Relaxed structures: MgGeO3

The amount of Mo in MgGeO3 was varied, by putting it in place of one Mg atom (site 2 of 2) in cells of 60, 40 and 20 atoms. In each cell the atoms and the lattice relaxed.

MgGeO3 (C2/c), relaxed in revTPSS (VASP):
{"group": "C2/c", "cell": {"a": 9.68, "b": 8.985, "c": 5.218, "beta": 100.47}, "sites": [["Ge", "8f", 0.1997, 0.404, 0.7899], ["Mg", "4e", 0, 0.0917, 0.75], ["Mg", "4e", 0, 0.2703, 0.25], ["O", "8f", 0.1139, 0.0903, 0.1289], ["O", "8f", 0.1171, 0.2534, 0.6145], ["O", "8f", 0.137, 0.4279, 0.1011]]}

Mo substituting for Mg (site 2 of 2) in MgGeO3 (C2/c), 8.33% Mo, spin-polarized, relaxed in r2SCAN (our DFT code):
{"group": "C2", "cell": {"a": 15.459, "b": 8.957, "c": 10.037, "beta": 107.99}, "sites": [["Ge", "4c", 0.0524, 0.1801, 0.3521], ["Ge", "4c", 0.0526, 0.4891, 0.8534], ["Ge", "4c", 0.115, 0.6784, 0.3102], ["Ge", "4c", 0.1153, 0.9914, 0.8163], ["Ge", "4c", 0.2187, 0.6784, 0.02], ["Ge", "4c", 0.2208, 0.9871, 0.5211], ["Mg", "2a", 0, 0.177, 0], ["Mg", "2a", 0, 0.8144, 0], ["Mg", "2b", 0, 0.4868, 0.5], ["Mg", "4c", 0.1663, 0.9907, 0.1663], ["Mg", "4c", 0.1666, 0.3523, 0.1652], ["Mg", "4c", 0.1668, 0.3136, 0.6674], ["Mg", "4c", 0.1694, 0.6724, 0.6697], ["Mo", "2b", 0, 0.8551, 0.5], ["O", "4c", 0.0702, 0.152, 0.7077], ["O", "4c", 0.0705, 0.5128, 0.2102], ["O", "4c", 0.0783, 0.9935, 0.9634], ["O", "4c", 0.0789, 0.6763, 0.4629], ["O", "4c", 0.0825, 0.8286, 0.2012], ["O", "4c", 0.0828, 0.3401, 0.9651], ["O", "4c", 0.0835, 0.3266, 0.4666], ["O", "4c", 0.0862, 0.8376, 0.7058], ["O", "4c", 0.0878, 0.4937, 0.7032], ["O", "4c", 0.0884, 0.1739, 0.2038], ["O", "4c", 0.096, 0.654, 0.9574], ["O", "4c", 0.0967, 0.0137, 0.4573], ["O", "4c", 0.237, 0.6534, 0.3766], ["O", "4c", 0.2375, 0.0131, 0.8762], ["O", "4c", 0.2447, 0.1732, 0.1283], ["O", "4c", 0.2451, 0.4923, 0.6293], ["O", "4c", 0.2488, 0.8261, 0.1334], ["O", "4c", 0.2493, 0.839, 0.6339]]}

Mo substituting for Mg (site 2 of 2) in MgGeO3 (C2/c), 8.33% Mo, spin-polarized, relaxed in PBEsol (our DFT code):
{"group": "C2", "cell": {"a": 15.471, "b": 8.967, "c": 10.053, "beta": 107.88}, "sites": [["Ge", "4c", 0.0523, 0.18, 0.3522], ["Ge", "4c", 0.0528, 0.4888, 0.8532], ["Ge", "4c", 0.1148, 0.6792, 0.3103], ["Ge", "4c", 0.1149, 0.9909, 0.8159], ["Ge", "4c", 0.219, 0.6787, 0.0201], ["Ge", "4c", 0.2206, 0.9864, 0.5211], ["Mg", "2a", 0, 0.1769, 0], ["Mg", "2a", 0, 0.8134, 0], ["Mg", "2b", 0, 0.487, 0.5], ["Mg", "4c", 0.1663, 0.9909, 0.1663], ["Mg", "4c", 0.1665, 0.3533, 0.1653], ["Mg", "4c", 0.1669, 0.3126, 0.6674], ["Mg", "4c", 0.1691, 0.6726, 0.6694], ["Mo", "2b", 0, 0.8552, 0.5], ["O", "4c", 0.0707, 0.153, 0.7077], ["O", "4c", 0.0707, 0.5123, 0.2103], ["O", "4c", 0.078, 0.9934, 0.9638], ["O", "4c", 0.0783, 0.6778, 0.4635], ["O", "4c", 0.0821, 0.8296, 0.2008], ["O", "4c", 0.0832, 0.3394, 0.9653], ["O", "4c", 0.0839, 0.3271, 0.4668], ["O", "4c", 0.0849, 0.8372, 0.7038], ["O", "4c", 0.0881, 0.4936, 0.7024], ["O", "4c", 0.0886, 0.1738, 0.2034], ["O", "4c", 0.0956, 0.0117, 0.4574], ["O", "4c", 0.0958, 0.6547, 0.9574], ["O", "4c", 0.2374, 0.6538, 0.3767], ["O", "4c", 0.2377, 0.0124, 0.8759], ["O", "4c", 0.2445, 0.1735, 0.129], ["O", "4c", 0.245, 0.4921, 0.6296], ["O", "4c", 0.2493, 0.8269, 0.1336], ["O", "4c", 0.2496, 0.8381, 0.6343]]}

Mo substituting for Mg (site 2 of 2) in MgGeO3 (C2/c), 12.5% Mo, spin-polarized, relaxed in r2SCAN (our DFT code):
{"group": "C2", "cell": {"a": 12.795, "b": 8.968, "c": 9.635, "beta": 126.67}, "sites": [["Ge", "4c", 0.0214, 0.0291, 0.3263], ["Ge", "4c", 0.0217, 0.5289, 0.8221], ["Ge", "4c", 0.2265, 0.2168, 0.9273], ["Ge", "4c", 0.2308, 0.7208, 0.4301], ["Mg", "2a", 0, 0.2214, 0], ["Mg", "2b", 0, 0.3564, 0.5], ["Mg", "2b", 0, 0.7179, 0.5], ["Mg", "4c", 0.2461, 0.5354, 0.7456], ["Mg", "4c", 0.2496, 0.3945, 0.2502], ["Mo", "2a", 0, 0.8534, 0], ["O", "4c", 0.0589, 0.5353, 0.6748], ["O", "4c", 0.0605, 0.0317, 0.1766], ["O", "4c", 0.0662, 0.3817, 0.1833], ["O", "4c", 0.0671, 0.8803, 0.684], ["O", "4c", 0.0732, 0.1954, 0.7133], ["O", "4c", 0.0748, 0.6953, 0.2142], ["O", "4c", 0.1747, 0.5558, 0.0365], ["O", "4c", 0.1761, 0.0544, 0.5373], ["O", "4c", 0.184, 0.3688, 0.5688], ["O", "4c", 0.1889, 0.871, 0.0687], ["O", "4c", 0.1889, 0.2143, 0.0746], ["O", "4c", 0.1905, 0.7159, 0.5745]]}

Mo substituting for Mg (site 2 of 2) in MgGeO3 (C2/c), 12.5% Mo, spin-polarized, relaxed in PBEsol (our DFT code):
{"group": "C2", "cell": {"a": 12.823, "b": 8.977, "c": 9.635, "beta": 126.67}, "sites": [["Ge", "4c", 0.021, 0.0285, 0.3258], ["Ge", "4c", 0.0217, 0.5289, 0.8224], ["Ge", "4c", 0.227, 0.2173, 0.928], ["Ge", "4c", 0.2307, 0.7215, 0.4295], ["Mg", "2a", 0, 0.2211, 0], ["Mg", "2b", 0, 0.3555, 0.5], ["Mg", "2b", 0, 0.7175, 0.5], ["Mg", "4c", 0.2466, 0.5352, 0.7462], ["Mg", "4c", 0.2497, 0.3953, 0.2505], ["Mo", "2a", 0, 0.8533, 0], ["O", "4c", 0.0592, 0.5352, 0.6745], ["O", "4c", 0.0601, 0.0304, 0.1749], ["O", "4c", 0.0669, 0.3813, 0.1841], ["O", "4c", 0.0677, 0.8793, 0.6846], ["O", "4c", 0.0731, 0.1962, 0.7128], ["O", "4c", 0.0737, 0.6972, 0.2115], ["O", "4c", 0.1754, 0.5545, 0.0376], ["O", "4c", 0.1764, 0.0539, 0.538], ["O", "4c", 0.1835, 0.3698, 0.5685], ["O", "4c", 0.1864, 0.8714, 0.0669], ["O", "4c", 0.1889, 0.2145, 0.0756], ["O", "4c", 0.1904, 0.7159, 0.5747]]}

Mo substituting for Mg (site 2 of 2) in MgGeO3 (C2/c), 25% Mo, spin-polarized, relaxed in r2SCAN (our DFT code):
20
Lattice="-1.0078 0 5.2043 4.8214 -4.4962 -0.0268 4.8214 4.4962 -0.0268" pbc="T T T"
O 6.046 -0.633 0.508
O 5.834 2.223 0.624
O 0.976 0.809 0.66
Ge 2.691 0.837 1.047
Mg 4.569 -2.076 1.274
Mg 4.569 3.717 1.274
Ge 6.448 0.837 1.501
O 8.163 0.809 1.889
O 3.305 2.223 1.924
O 3.093 -0.633 2.041
O 5.564 0.639 3.123
O 5.328 -2.203 3.168
O 0.485 -0.832 3.271
Ge 2.239 -0.875 3.645
Mg 4.065 -3.632 3.876
Mo 4.065 2.062 3.876
Ge 5.892 -0.875 4.108
O 7.646 -0.832 4.482
O 2.803 -2.203 4.585
O 2.567 0.639 4.63

Mo substituting for Mg (site 2 of 2) in MgGeO3 (C2/c), 25% Mo, spin-polarized, relaxed in PBEsol (our DFT code):
20
Lattice="-0.9983 0 5.2099 4.8183 -4.491 -0.0186 4.8183 4.491 -0.0186" pbc="T T T"
O 6.038 -0.643 0.526
O 5.829 2.231 0.606
O 0.974 0.807 0.661
Ge 2.698 0.845 1.054
Mg 4.569 -2.067 1.284
Mg 4.569 3.71 1.284
Ge 6.44 0.845 1.514
O 8.163 0.807 1.907
O 3.1 -0.643 2.042
O 3.308 2.231 1.962
O 5.329 -2.207 3.175
O 5.55 0.658 3.157
O 0.483 -0.845 3.274
Ge 2.247 -0.878 3.654
Mg 4.07 -3.638 3.889
Mo 4.07 2.057 3.889
Ge 5.892 -0.878 4.124
O 7.656 -0.845 4.503
O 2.81 -2.207 4.603
O 2.59 0.658 4.621

Mo substituting for Mg (site 2 of 2) in MgGeO3 (C2/c), 25% Mo, spin-polarized, relaxed in revTPSS (VASP):
20
Lattice="-1.0004 0 5.2563 4.853 -4.5246 -0.014 4.853 4.5246 -0.014" pbc="T T T"
O 6.057 -0.655 0.546
O 5.875 2.271 0.62
O 0.971 0.813 0.659
Ge 2.719 0.856 1.064
Mg 4.603 -2.088 1.3
Mg 4.603 3.749 1.3
Ge 6.486 0.856 1.536
O 8.235 0.813 1.941
O 3.331 2.271 1.98
O 3.149 -0.655 2.055
O 5.377 -2.251 3.197
O 5.583 0.661 3.192
O 0.485 -0.834 3.295
Ge 2.273 -0.897 3.685
Mg 4.103 -3.669 3.928
Mo 4.103 2.08 3.928
Ge 5.932 -0.897 4.171
O 7.721 -0.834 4.562
O 2.829 -2.251 4.66
O 2.623 0.661 4.664
